Crystal record: SiPCl (Fmmm)

SiPCl was derived from PbPCl (Fmmm; itself made from PbSe2 by substitution) by replacing Pb by Si.

The geometry is from PBE (Quantum ESPRESSO, 80 Ry cutoff) under symmetry constraints.

Computing times, on virtual CPUs of a shared server
Method | k-points | One run
PBE (Quantum ESPRESSO) | 7×7×7 | 2.1 min on 4 CPUs
r2SCAN (VASP) | 7×7×7 | not given
One run is the wall time to compute the 6-atom cell from scratch, at fixed geometry with those k-points, plus any analysis of its bands, orbitals and charges, which differs between methods.

The cell's proportions changed by 24% as it relaxed. A machine-learned potential finds that this structure, once disturbed, distorts and gains at least 462 meV per atom. The density of states is a broadened average over interpolated bands, and can be 20% or more from the value at the Fermi level itself. The formation energy's elemental references include orthorhombic P.

Formation energy (eV/atom): PBE gives 0.242
Volume per atom (Å³): PBE gives 17.58
Density of states at E_F (states/eV per atom): PBE gives 0.30

It has no band gap in PBE. BLYP in the program VASP has no result, as it relaxes the crystal to another structure. The machine-learned potential PET-MAD-S 1.6 has no result, as it relaxes the crystal to another structure.

In PBE it is unstable against its elements.

data_SiPCl
_symmetry_space_group_name_H-M 'Fmmm'
_symmetry_Int_Tables_number 69
_cell_length_a 6.225
_cell_length_b 7.892
_cell_length_c 8.586
_cell_angle_alpha 90
_cell_angle_beta 90
_cell_angle_gamma 90
loop_
_atom_site_label
_atom_site_fract_x
_atom_site_fract_y
_atom_site_fract_z
P1 0 0 0.142
Cl1 0 0.3255 0
Si1 0.25 0.25 0.25